Crystal record: LaAgCuGa3 (P-6m2)

This crystal was built from LaAgCuZn3 (P-6m2) by replacing Zn by Ga.

r2SCAN: meta-GGA DFT (our DFT code), gave the structure
PBEsol: plane-wave DFT (our DFT code), relaxed for itself

Computing times, on virtual CPUs of a shared AMD EPYC server
Method | k-points | One run
r2SCAN (our DFT code) | 8×8×9 | 56 s on 1 CPU
PBEsol (our DFT code) | 8×8×9 | 51 s on 1 CPU
SCAN+rVV10 (VASP) | 8×8×9 | not given
LAK (VASP) | 8×8×9 | not given
HSE06 (our DFT code) | 7×7×7 | 46 s on 6 CPUs
One run is the wall time to compute the 6-atom cell from scratch, at fixed geometry with those k-points, plus any analysis of its bands, orbitals and charges, which differs between methods.

The plasma energy is the unscreened one, from the bands' slopes on the Fermi surface, which was sampled on a fine grid of its own, and not on the k-mesh. It is not the plasmon's energy, which is shifted by transitions between bands. Among metals that have been measured, Drude fits to optical data mostly come within 10% of such values for simple and noble metals. They are up to about 40% lower for transition metals and their compounds, and lower still for strongly correlated ones. The mean over directions is a root mean square. The resistivity is only the part that phonons cause in a perfect, ordered crystal, by the Boltzmann equation with harmonic phonons and no thermal expansion. In tests, half of 74 compounds measured 1.1 to 2 times r2SCAN's value, or 1.2 to 2.1 times PBEsol's, in part from their defects. A quarter measured more, carbides often several times as much, and a few about a third less than was computed. The mean over directions is the inverse of the mean conductivity, and is near a polycrystal's value.

The crystal is hexagonal (P-6m2). Its primitive cell in JSON:
{"lattice_angstrom": [[5.5129, 0.0, 0.0], [-2.7564, 4.7743, 0.0], [0.0, 0.0, 4.2287]], "species": ["Cu", "Ga", "Ga", "Ga", "Ag", "La"], "fractional": [[0.3333, 0.6667, 0.0], [0.4945, 0.5055, 0.5], [0.011, 0.5055, 0.5], [0.4945, 0.989, 0.5], [0.6667, 0.3333, 0.0], [0.0, 0.0, 0.0]]}

At 0 K, r2SCAN finds no imaginary vibration in a supercell of 72 atoms.

Property | r2SCAN | PBEsol
Formation energy (eV/atom) | −0.409 | −0.412
Volume per atom (Å³) | 18.55 | 18.10
Resistivity from phonons at 300 K (mean over directions), in μΩ cm | 19.9 | 19.9
Drude plasma energy (mean over directions), in eV | 5.24 | 5.12

It has no band gap in r2SCAN. It has none in HSE06 either.